Relaxed structures: Ba3InS4Cl

One point defect at a time was put into Ba3InS4Cl: In vacancy; Li interstitial; O interstitial. The perfect cell has 36 atoms. Its lattice was held, and the atoms relaxed.

Ba3InS4Cl (I4/mcm), relaxed in HSE06:
{"group": "I4/mcm", "cell": {"a": 8.406, "c": 14.463}, "sites": [["Ba", "4a", 0, 0, 0.25], ["Ba", "8h", 0.1549, 0.3451, 0], ["Cl", "4c", 0, 0, 0], ["In", "4b", 0, 0.5, 0.25], ["S", "16l", 0.1576, 0.3424, 0.3579]]}

A neutral In vacancy in Ba3InS4Cl (I4/mcm), 36-atom cell, spin-polarized, relaxed in HSE06:
{"group": "Amm2", "cell": {"a": 11.888, "b": 11.888, "c": 14.463}, "sites": [["Ba", "4c", 0.1573, 0, 0.2492], ["Ba", "4c", 0.3445, 0, 0.751], ["Ba", "4d", 0, 0.1558, 0.7517], ["Ba", "4e", 0.5, 0.1636, 0.2374], ["Ba", "8f", 0.2682, 0.2431, 0.5009], ["Cl", "8f", 0.251, 0.2463, 0.2565], ["In", "2a", 0, 0, 0.001], ["In", "2a", 0, 0, 0.4999], ["In", "2b", 0.5, 0, 0.9978], ["S", "4c", 0.1562, 0, 0.8915], ["S", "4c", 0.1632, 0, 0.6012], ["S", "4c", 0.3412, 0, 0.1045], ["S", "4c", 0.4114, 0, 0.3885], ["S", "4d", 0, 0.1549, 0.1124], ["S", "4d", 0, 0.1552, 0.3903], ["S", "4e", 0.5, 0.1289, 0.6115], ["S", "4e", 0.5, 0.1623, 0.8966]]}

A neutral In vacancy in Ba3InS4Cl (I4/mcm), 36-atom cell, spin-polarized, relaxed in PBEsol:
{"group": "Amm2", "cell": {"a": 11.674, "b": 11.674, "c": 14.323}, "sites": [["Ba", "4c", 0.1578, 0, 0.2522], ["Ba", "4c", 0.3468, 0, 0.7507], ["Ba", "4d", 0, 0.1533, 0.7516], ["Ba", "4e", 0.5, 0.1625, 0.2355], ["Ba", "8f", 0.2659, 0.2447, 0.5002], ["Cl", "8f", 0.2507, 0.2472, 0.2568], ["In", "2a", 0, 0, 0.0018], ["In", "2a", 0, 0, 0.501], ["In", "2b", 0.5, 0, 0.9966], ["S", "4c", 0.1596, 0, 0.8921], ["S", "4c", 0.1661, 0, 0.6025], ["S", "4c", 0.338, 0, 0.1042], ["S", "4c", 0.4095, 0, 0.3898], ["S", "4d", 0, 0.1574, 0.1138], ["S", "4d", 0, 0.1589, 0.3914], ["S", "4e", 0.5, 0.1311, 0.6079], ["S", "4e", 0.5, 0.1649, 0.8945]]}

A neutral In vacancy in Ba3InS4Cl (I4/mcm), 36-atom cell, spin-polarized, relaxed in r2SCAN:
{"group": "Amm2", "cell": {"a": 11.889, "b": 11.889, "c": 14.494}, "sites": [["Ba", "4c", 0.158, 0, 0.2508], ["Ba", "4c", 0.3455, 0, 0.7504], ["Ba", "4d", 0, 0.155, 0.7514], ["Ba", "4e", 0.5, 0.1631, 0.2373], ["Ba", "8f", 0.2665, 0.2447, 0.5007], ["Cl", "8f", 0.2507, 0.2468, 0.2563], ["In", "2a", 0, 0, 0.0011], ["In", "2a", 0, 0, 0.5001], ["In", "2b", 0.5, 0, 0.9975], ["S", "4c", 0.1572, 0, 0.8921], ["S", "4c", 0.1637, 0, 0.6012], ["S", "4c", 0.3406, 0, 0.1044], ["S", "4c", 0.4108, 0, 0.3899], ["S", "4d", 0, 0.1555, 0.1122], ["S", "4d", 0, 0.1564, 0.3912], ["S", "4e", 0.5, 0.1324, 0.61], ["S", "4e", 0.5, 0.1621, 0.8959]]}

A neutral Li interstitial in Ba3InS4Cl (I4/mcm), 36-atom cell, spin-polarized, relaxed in HSE06:
37
Lattice="-4.2029 4.2029 -7.2315 4.2029 -4.2029 -7.2315 -8.4058 -8.4058 0" pbc="T T T"
Cl -0.011 0.008 -14.202
S -7.075 -5.53 -12.431
S -1.436 -2.977 -12.402
Ba -4.309 -4.326 -10.915
Ba 0.1 -0.17 -10.926
In -4.616 -0.413 -10.731
Li -2.802 1.401 -10.121
S -5.63 -7.169 -9.324
S -1.408 -5.611 -9.335
S -7.126 -2.923 -9.315
S 1.279 -2.924 -9.33
S -9.719 -5.516 -9.242
S -2.559 -0.943 -9.243
Cl -4.257 -4.183 -7.51
Ba -3.014 -7.217 -7.36
Ba 1.262 -5.557 -7.258
Ba -7.117 -5.528 -7.264
Ba -9.731 -2.914 -7.264
Ba -1.354 -2.941 -7.258
Ba -5.492 -1.289 -7.346
Ba -5.619 -9.822 -7.116
Cl 0.008 -0.011 -6.971
Ba -2.922 1.281 -7.026
S -1.457 -5.66 -5.485
S -5.53 -7.075 -5.199
S -9.711 -5.508 -5.177
S -7.095 -2.892 -5.23
S -2.977 -1.436 -5.171
S 1.121 -3.082 -5.137
In -4.221 -8.424 -3.653
Ba -4.326 -4.309 -3.684
Ba -0.17 0.1 -3.695
In -8.397 -4.194 -3.623
In -4.293 -0.091 -3.624
S -7.169 -5.63 -2.092
S -0.943 -2.559 -2.012
Cl -4.183 -4.257 -0.278

A neutral Li interstitial in Ba3InS4Cl (I4/mcm), 36-atom cell, spin-polarized, relaxed in PBEsol:
37
Lattice="-4.1274 4.1274 -7.1613 4.1274 -4.1274 -7.1613 -8.2547 -8.2547 0" pbc="T T T"
Cl -0.011 -0.003 -14.08
S -6.935 -5.47 -12.309
S -1.435 -2.89 -12.281
Ba -4.214 -4.224 -10.798
Ba 0.096 -0.141 -10.838
In -4.556 -0.428 -10.643
Li -2.774 1.353 -9.998
S -5.562 -7.017 -9.233
S -1.408 -5.535 -9.242
S -6.954 -2.827 -9.238
S 1.284 -2.844 -9.234
S -9.552 -5.425 -9.121
S -2.519 -0.972 -9.144
Cl -4.175 -4.116 -7.43
Ba -2.993 -7.12 -7.301
Ba -5.369 -1.241 -7.276
Ba -6.994 -5.402 -7.188
Ba 1.216 -5.441 -7.194
Ba -9.53 -2.867 -7.188
Ba -1.314 -2.911 -7.194
Ba -5.506 -9.634 -7.05
Cl -0.003 -0.011 -6.919
Ba -2.883 1.244 -6.945
S -1.47 -5.597 -5.447
S -6.927 -2.8 -5.187
S -5.47 -6.935 -5.148
S -9.544 -5.417 -5.131
S 1.113 -3.014 -5.084
S -2.89 -1.435 -5.12
Ba -0.141 0.096 -3.677
In -4.142 -8.27 -3.615
Ba -4.224 -4.214 -3.637
In -8.228 -4.101 -3.587
In -4.211 -0.083 -3.588
S -7.017 -5.562 -2.071
S -0.972 -2.519 -1.983
Cl -4.116 -4.175 -0.269

A neutral Li interstitial in Ba3InS4Cl (I4/mcm), 36-atom cell, spin-polarized, relaxed in r2SCAN:
37
Lattice="-4.2033 4.2033 -7.2471 4.2033 -4.2033 -7.2471 -8.4066 -8.4066 0" pbc="T T T"
Cl -0.011 0.002 -14.256
S -7.079 -5.544 -12.452
S -1.437 -2.965 -12.421
Ba 0.098 -0.151 -10.952
Ba -4.295 -4.307 -10.94
In -4.628 -0.424 -10.756
Li -2.817 1.386 -10.136
S -1.409 -5.612 -9.36
S 1.288 -2.915 -9.351
S -5.633 -7.161 -9.349
S -9.73 -5.527 -9.266
S -7.123 -2.92 -9.341
S -2.571 -0.969 -9.266
Cl -4.255 -4.189 -7.503
Ba -3.021 -7.224 -7.38
Ba -5.486 -1.283 -7.364
Ba 1.257 -5.55 -7.275
Ba -7.12 -5.522 -7.278
Ba -9.726 -2.917 -7.278
Ba -1.347 -2.946 -7.275
Ba -5.614 -9.817 -7.136
Cl 0.002 -0.011 -7.009
Ba -2.926 1.277 -7.035
S -1.468 -5.672 -5.494
S -5.544 -7.079 -5.205
S -9.712 -5.508 -5.184
S -7.085 -2.882 -5.24
S -2.965 -1.437 -5.174
S 1.125 -3.078 -5.141
In -4.225 -8.428 -3.661
Ba -4.307 -4.295 -3.693
Ba -0.151 0.098 -3.705
In -8.391 -4.187 -3.632
In -4.287 -0.084 -3.63
S -7.161 -5.633 -2.102
S -0.969 -2.571 -2.019
Cl -4.189 -4.255 -0.255

A neutral O interstitial in Ba3InS4Cl (I4/mcm), 36-atom cell, relaxed in HSE06:
37
Lattice="-4.2029 4.2029 -7.2315 4.2029 -4.2029 -7.2315 -8.4058 -8.4058 0" pbc="T T T"
Cl -0.032 0.017 -14.246
S -7.111 -5.545 -12.4
S -1.288 -2.989 -12.379
Ba -8.361 -8.372 -10.882
Ba -4.236 -4.21 -10.842
S -2.966 -1.247 -9.392
S -5.556 -7.111 -9.311
S -9.801 -5.476 -9.279
S -7.078 -2.881 -9.349
S 1.356 -2.894 -9.303
S -1.276 -5.56 -9.222
Cl -4.197 -4.189 -7.463
Cl -8.42 -8.355 -7.366
Ba -1.29 -2.781 -7.417
Ba -5.507 -9.678 -7.255
Ba -7.08 -5.488 -7.276
Ba -5.493 -1.323 -7.258
Ba -9.726 -2.929 -7.214
Ba -2.923 1.332 -7.185
Ba -2.817 -7.09 -7.096
Ba 1.187 -5.557 -7.004
O -0.854 -6.524 -5.342
S -5.528 -7.042 -5.192
S -9.679 -5.555 -5.184
S -7.053 -2.897 -5.174
S 1.289 -2.762 -5.194
S -2.839 -1.422 -5.184
S -1.585 -5.069 -5.094
In -4.248 -8.409 -3.626
Ba -8.426 -8.336 -3.584
In -8.401 -4.202 -3.614
In -4.134 -0.099 -3.597
In -0.026 -3.894 -3.517
Ba -4.388 -4.213 -3.45
S -7.112 -5.542 -2.027
S -1.299 -2.648 -1.912
Cl -4.165 -4.326 -0.221

A neutral O interstitial in Ba3InS4Cl (I4/mcm), 36-atom cell, relaxed in PBEsol:
37
Lattice="-4.1274 4.1274 -7.1613 4.1274 -4.1274 -7.1613 -8.2547 -8.2547 0" pbc="T T T"
Cl -0.039 0.009 -14.112
S -6.963 -5.478 -12.28
S -1.266 -2.921 -12.258
Ba -8.226 -8.229 -10.783
Ba -4.142 -4.161 -10.726
S -6.932 -2.791 -9.266
S -2.899 -1.238 -9.321
S -5.472 -6.956 -9.216
S -9.65 -5.406 -9.183
S 1.368 -2.825 -9.214
S -1.286 -5.48 -9.129
Cl -4.118 -4.113 -7.411
Ba -1.246 -2.739 -7.377
Cl -8.266 -8.198 -7.301
Ba -5.391 -9.487 -7.189
Ba -6.966 -5.367 -7.21
Ba -5.379 -1.284 -7.194
Ba -9.536 -2.894 -7.138
Ba -2.886 1.286 -7.119
Ba -2.785 -6.977 -7.022
Ba 1.139 -5.433 -6.9
O -0.846 -6.429 -5.277
S -5.462 -6.888 -5.143
S -9.527 -5.483 -5.137
S -1.59 -4.959 -5.076
S -6.899 -2.818 -5.13
S 1.295 -2.67 -5.138
S -2.753 -1.463 -5.136
In -4.176 -8.259 -3.593
Ba -8.259 -8.18 -3.556
In -8.243 -4.128 -3.58
In -4.039 -0.12 -3.562
In -0.049 -3.796 -3.484
Ba -4.284 -4.128 -3.39
S -6.958 -5.465 -1.996
S -1.339 -2.584 -1.873
Cl -4.095 -4.244 -0.194

A neutral O interstitial in Ba3InS4Cl (I4/mcm), 36-atom cell, relaxed in r2SCAN:
37
Lattice="-4.2033 4.2033 -7.2471 4.2033 -4.2033 -7.2471 -8.4066 -8.4066 0" pbc="T T T"
Cl -0.036 0.013 -14.303
S -7.108 -5.555 -12.423
S -1.286 -2.978 -12.398
Ba -8.374 -8.377 -10.905
Ba -4.224 -4.224 -10.868
S -7.072 -2.867 -9.383
S -2.961 -1.25 -9.424
S -5.553 -7.102 -9.332
S -9.799 -5.486 -9.302
S 1.361 -2.892 -9.325
S -1.288 -5.563 -9.249
Cl -4.198 -4.187 -7.473
Cl -8.42 -8.355 -7.373
Ba -1.288 -2.786 -7.439
Ba -5.503 -9.675 -7.271
Ba -7.084 -5.481 -7.292
Ba -5.49 -1.317 -7.276
Ba -9.722 -2.934 -7.229
Ba -2.927 1.327 -7.203
Ba -2.825 -7.095 -7.113
Ba 1.179 -5.548 -7.011
O -0.852 -6.531 -5.35
S -5.539 -7.04 -5.197
S -9.69 -5.557 -5.188
S -7.048 -2.891 -5.183
S 1.298 -2.756 -5.195
S -2.833 -1.433 -5.191
S -1.593 -5.066 -5.114
In -4.246 -8.409 -3.636
Ba -8.421 -8.335 -3.594
In -8.398 -4.202 -3.621
In -4.131 -0.101 -3.604
Ba -4.368 -4.204 -3.452
In -0.035 -3.894 -3.528
S -7.104 -5.545 -2.034
S -1.329 -2.663 -1.92
Cl -4.169 -4.323 -0.192
